Monoclinic Sr3Cu4Al2 from first principles

The starting structure is a calculated one from the Alexandria database (agm003342856).

How was it computed?
Our DFT code relaxed the cell in r2SCAN, with our DFT code's soft PAW datasets, plane waves to 500 eV, Gaussian smearing of 0.1 eV. That geometry also served for the hybrid HSE06 (our DFT code). A copy was also relaxed with PBEsol (our DFT code) and the machine-learned potential PET-OMat-S.

Computing times, on virtual CPUs of a shared AMD EPYC server
Method | k-points | One run
r2SCAN (our DFT code) | 8×8×4 | 94 s on 2 CPUs
r2SCAN (GPAW) | 8×8×4 | not given
PBEsol (our DFT code) | 8×8×4 | 73 s on 1 CPU
r2SCAN (our DFT code, second run) | 8×8×4 | 1.9 min on 1 CPU
HSE06 (our DFT code) | 8×8×4 | 96 s on 8 CPUs
HISS (our DFT code) | 8×8×4 | 62 s on 8 CPUs
PET-OMat-S | n/a | under 1 s on 1 CPU
One run is the wall time to compute the 9-atom cell from scratch, at fixed geometry with those k-points, plus any analysis of its bands, orbitals and charges, which differs between methods.

HSE06 tends to make a metal's bands too wide and its moments too large, so a GGA is often nearer to measurement. The density of states is a broadened average over interpolated bands, and can be 20% or more from the value at the Fermi level itself.

Where are the atoms?
The crystal is monoclinic (C2/m). Its primitive cell in extended XYZ format, in Å:
9
Lattice="5.6404 -2.1627 0.0255 5.6404 2.1627 0.0255 -1.8423 0 8.3943" pbc="T T T"
Al 3.273 0 1.77
Al 6.166 0 6.675
Cu -0.186 0 5.448
Cu 9.625 0 2.998
Cu 1.106 0 7.717
Cu 8.333 0 0.728
Sr 0 0 0
Sr 3.11 0 5.195
Sr 6.328 0 3.251

What does the calculation predict?
Formation energy (eV/atom): r2SCAN gives −0.196, PBEsol gives −0.171, PET-OMat-S gives −0.194
Volume per atom (Å³): r2SCAN gives 22.78, PBEsol gives 22.03, PET-OMat-S gives 23.07
Bulk modulus (GPa): PBEsol gives 50, PET-OMat-S gives 41
Density of states at E_F (states/eV per atom): r2SCAN gives 0.50, HSE06 gives 0.41, PBEsol gives 0.54
Shear modulus (GPa): PBEsol gives 25, PET-OMat-S gives 20
Debye temperature from elasticity (K): PBEsol gives 270, PET-OMat-S gives 244
Highest phonon at Γ (cm⁻¹): PBEsol gives 312, PET-OMat-S gives 287

It has no band gap in r2SCAN. It has none in HSE06 or HISS either.

What is known of its stability?
At 0 K, PBEsol finds no imaginary vibration at the zone centre.